Trigonal Sr3CaAl6O13 from first principles

This crystal was built from Ca4Al6O13 (I-43m) by replacing 75% of the Ca by Sr in an ordered pattern.

Method
The geometry is from PBEsol (Quantum ESPRESSO, 40 Ry cutoff) under symmetry constraints. Single-point runs followed with the hybrid PBE0@PBE (GPAW). Values from the machine-learned potential SevenNet-l3i5 follow a separate relaxation.

Computing times, on virtual CPUs of a shared server
Method | k-points | One run
PBEsol (Quantum ESPRESSO) | 3×3×3 | 3.4 min on 4 CPUs
PBE0@PBE (GPAW) | 2×2×2 | not given
SevenNet-l3i5 | n/a | 1.2 s on 1 CPU
One run is the wall time to compute the 23-atom cell from scratch, at fixed geometry with those k-points, plus any analysis of its bands, orbitals and charges, which differs between methods.

Structure
data_Sr3CaAl6O13
_symmetry_space_group_name_H-M 'R3m'
_symmetry_Int_Tables_number 160
_cell_length_a 12.766
_cell_length_b 12.766
_cell_length_c 7.721
_cell_angle_alpha 90
_cell_angle_beta 90
_cell_angle_gamma 120
loop_
_atom_site_label
_atom_site_fract_x
_atom_site_fract_y
_atom_site_fract_z
O1 0 0 0.9767
O2 0.2819 0.0012 0.2816
O3 0.1802 0.0901 0.5308
O4 0.0448 0.5224 0.2481
Al1 0.0851 0.4181 0.1698
Sr1 0.2073 0.1037 0.1003
Ca1 0 0 0.6772

Sr has 4 O at 2.37 to 2.48 Å; Ca has 4 O at 2.29 to 2.31 Å; Al has 4 O at 1.76 to 1.77 Å.

Properties
Property | Method and value
Band gap (eV) | PBEsol gives 3.48, PBE0@PBE gives 5.83
Formation energy (eV/atom) | PBEsol gives −3.054, SevenNet-l3i5 gives −3.030
Volume per atom (Å³) | PBEsol gives 15.79, SevenNet-l3i5 gives 16.29
Bulk modulus (GPa) | SevenNet-l3i5 gives 85
Harmonic-mean electron mass (m_e) | PBEsol gives 0.450

In PBEsol the gap is nearly direct; the valence edge is mainly O p; the conduction edge is mainly Sr s and O s.

Stability
At 0 K, SevenNet-l3i5 finds no imaginary vibration at the zone centre.